Orthorhombic LaAuAl from first principles

LaAuAl was built from LaZnAl (Imm2) by replacing Zn by Au.

Method
r2SCAN: meta-GGA DFT (our DFT code), gave the structure
PBEsol: plane-wave DFT (our DFT code), relaxed for itself

Computing times, on virtual CPUs of a shared AMD EPYC server
Method | k-points | One run
r2SCAN (our DFT code) | 9×9×9 | 1.8 min on 1 CPU
PBEsol (our DFT code) | 9×9×9 | 75 s on 1 CPU
LAK (VASP) | 9×9×9 | not given
HSE06 (our DFT code) | 7×7×7 | 69 s on 6 CPUs
One run is the wall time to compute the 6-atom cell from scratch, at fixed geometry with those k-points, plus any analysis of its bands, orbitals and charges, which differs between methods.

The plasma energy is the unscreened one, from the bands' slopes on the Fermi surface, which was sampled on a fine grid of its own, and not on the k-mesh. It is not the plasmon's energy, which is shifted by transitions between bands. Among metals that have been measured, Drude fits to optical data mostly come within 10% of such values for simple and noble metals. They are up to about 40% lower for transition metals and their compounds, and lower still for strongly correlated ones. The mean over directions is a root mean square. Spin-orbit coupling can matter with Au: in tests on metals with 5d elements, it lowered the plasma energy by 5% typically and 17% at most. The resistivity is only the part that phonons cause in a perfect, ordered crystal, by the Boltzmann equation with harmonic phonons and no thermal expansion. In tests, half of 74 compounds measured 1.1 to 2 times r2SCAN's value, or 1.2 to 2.1 times PBEsol's, in part from their defects. A quarter measured more, carbides often several times as much, and a few about a third less than was computed. Spin-orbit coupling is left out, and can matter with Au: in tests with Ta, W, Re, Ir and Pt, leaving it out put the resistivity 4 to 36% low. The mean over directions is the inverse of the mean conductivity, and is near a polycrystal's value.

Structure
The crystal is orthorhombic (Imm2). Its primitive cell in JSON:
{"lattice_angstrom": [[-2.3242, 3.8579, 3.96], [2.3242, -3.8579, 3.96], [2.3242, 3.8579, -3.96]], "species": ["Al", "Al", "Au", "Au", "La", "La"], "fractional": [[0.0186, 0.7068, 0.3118], [0.395, 0.7068, 0.6882], [0.5981, 0.3737, 0.2244], [0.1493, 0.3737, 0.7756], [0.0051, 0.0051, 0.0], [0.5717, 0.0717, 0.5]]}

Properties
Property | Method and value
Formation energy (eV/atom) | r2SCAN gives −0.823, PBEsol gives −0.750
Volume per atom (Å³) | r2SCAN gives 23.67, PBEsol gives 22.74
Resistivity from phonons at 300 K (mean over directions), in μΩ cm | r2SCAN gives 44.9, PBEsol gives 48.7
Drude plasma energy (mean over directions), in eV | r2SCAN gives 2.98, PBEsol gives 3.10

It has no band gap in r2SCAN. It has none in HSE06 either.

Stability
At 0 K, r2SCAN finds no imaginary vibration in a supercell of 162 atoms.